Relaxed structures: Li2Sn5

In Li2Sn5, one Li atom in 8 was replaced by Ga, In or Au. All runs used one cell of 28 atoms, in which the atoms and the lattice relaxed.

Ga substituting for Li in Li2Sn5 (P4/mbm), 1 in 8, relaxed in PBEsol (GPAW):
{"group": "Amm2", "cell": {"a": 6.153, "b": 14.561, "c": 14.464}, "sites": [["Ga", "2a", 0, 0, 0.3179], ["Li", "2a", 0, 0, 0.6732], ["Li", "2b", 0.5, 0, 0.3214], ["Li", "2b", 0.5, 0, 0.6755], ["Li", "4d", 0, 0.1737, 0.9998], ["Li", "4e", 0.5, 0.1733, 0.9985], ["Sn", "4c", 0.2501, 0, 0.004], ["Sn", "4c", 0.2501, 0, 0.4969], ["Sn", "8f", 0.2497, 0.1815, 0.6126], ["Sn", "8f", 0.2497, 0.1093, 0.819], ["Sn", "8f", 0.2508, 0.1856, 0.3886], ["Sn", "8f", 0.2512, 0.1184, 0.1832]]}

In substituting for Li in Li2Sn5 (P4/mbm), 1 in 8, relaxed in PBEsol (GPAW):
{"group": "Amm2", "cell": {"a": 6.187, "b": 14.884, "c": 14.266}, "sites": [["In", "2a", 0, 0, 0.3079], ["Li", "2a", 0, 0, 0.6733], ["Li", "2b", 0.5, 0, 0.3135], ["Li", "2b", 0.5, 0, 0.677], ["Li", "4d", 0, 0.1726, 0.0012], ["Li", "4e", 0.5, 0.172, 0.9974], ["Sn", "4c", 0.2496, 0, 0.0111], ["Sn", "4c", 0.2531, 0, 0.4935], ["Sn", "8f", 0.249, 0.1768, 0.6121], ["Sn", "8f", 0.249, 0.1067, 0.8225], ["Sn", "8f", 0.2511, 0.19, 0.3891], ["Sn", "8f", 0.255, 0.1301, 0.1819]]}

Au substituting for Li in Li2Sn5 (P4/mbm), 1 in 8, relaxed in PBEsol (GPAW):
{"group": "Amm2", "cell": {"a": 6.174, "b": 14.816, "c": 14.159}, "sites": [["Au", "2a", 0, 0, 0.3186], ["Li", "2a", 0, 0, 0.6706], ["Li", "2b", 0.5, 0, 0.3211], ["Li", "2b", 0.5, 0, 0.6738], ["Li", "4d", 0, 0.1716, 0.0049], ["Li", "4e", 0.5, 0.1711, 0.0011], ["Sn", "4c", 0.2502, 0, 0.0056], ["Sn", "4c", 0.2504, 0, 0.493], ["Sn", "8f", 0.249, 0.1077, 0.8181], ["Sn", "8f", 0.2494, 0.1158, 0.1868], ["Sn", "8f", 0.2497, 0.1801, 0.6092], ["Sn", "8f", 0.2498, 0.191, 0.3876]]}
